Relaxed structures: SeS

In SeS, every S atom was replaced by O or Te. Each began in the structure of SeS, and the atoms and the lattice relaxed within its symmetry.

SeS (C2), unstable to distortion according to a learned potential, relaxed in r2SCAN+D3(BJ) (VASP):
{"group": "C2", "cell": {"a": 5.411, "b": 8.318, "c": 4.861, "beta": 94.8}, "sites": [["S", "4c", 0.1698, 0.8087, 0.0887], ["Se", "4c", 0.1911, 0.01, 0.4229]]}

SeS (C2), unstable to distortion according to a learned potential, relaxed in rev-vdW-DF2 (VASP):
{"group": "C2", "cell": {"a": 5.337, "b": 8.502, "c": 4.691, "beta": 94.72}, "sites": [["S", "4c", 0.1768, 0.8063, 0.0801], ["Se", "4c", 0.2004, 0.0124, 0.4314]]}

SeS (C2), unstable to distortion according to a learned potential, relaxed in r2SCAN+D4 (VASP):
{"group": "C2", "cell": {"a": 5.431, "b": 8.373, "c": 4.883, "beta": 94.82}, "sites": [["S", "4c", 0.1687, 0.8091, 0.0903], ["Se", "4c", 0.1897, 0.0096, 0.4209]]}

SeO (Ama2), unstable to distortion according to a learned potential, relaxed in r2SCAN+D3(BJ) (VASP):
{"group": "Ama2", "cell": {"a": 3.721, "b": 4.851, "c": 7.683}, "sites": [["O", "4b", 0.25, 0.2751, 0.6978], ["Se", "4b", 0.25, 0.3125, 0.4835]]}

SeO (Ama2), unstable to distortion according to a learned potential, relaxed in rev-vdW-DF2 (VASP):
{"group": "Ama2", "cell": {"a": 3.779, "b": 4.82, "c": 7.64}, "sites": [["O", "4b", 0.25, 0.2754, 0.7001], ["Se", "4b", 0.25, 0.3085, 0.4812]]}

SeO (Ama2), unstable to distortion according to a learned potential, relaxed in r2SCAN+D4 (VASP):
{"group": "Ama2", "cell": {"a": 3.722, "b": 4.853, "c": 7.678}, "sites": [["O", "4b", 0.25, 0.2751, 0.6978], ["Se", "4b", 0.25, 0.3126, 0.4835]]}

SeTe (C2/m), unstable to distortion according to a learned potential, relaxed in r2SCAN+D3(BJ) (VASP):
{"group": "C2/m", "cell": {"a": 6.04, "b": 8.799, "c": 4.804, "beta": 109.15}, "sites": [["Se", "4i", 0.203, 0, 0.6149], ["Te", "4e", 0.25, 0.25, 0]]}

SeTe (C2/m), unstable to distortion according to a learned potential, relaxed in rev-vdW-DF2 (VASP):
{"group": "C2/m", "cell": {"a": 6.11, "b": 8.871, "c": 4.679, "beta": 108.7}, "sites": [["Se", "4i", 0.2053, 0, 0.6008], ["Te", "4e", 0.25, 0.25, 0]]}

SeTe (C2/m), unstable to distortion according to a learned potential, relaxed in r2SCAN+D4 (VASP):
{"group": "C2/m", "cell": {"a": 6.044, "b": 8.809, "c": 4.832, "beta": 109.15}, "sites": [["Se", "4i", 0.2024, 0, 0.6164], ["Te", "4e", 0.25, 0.25, 0]]}
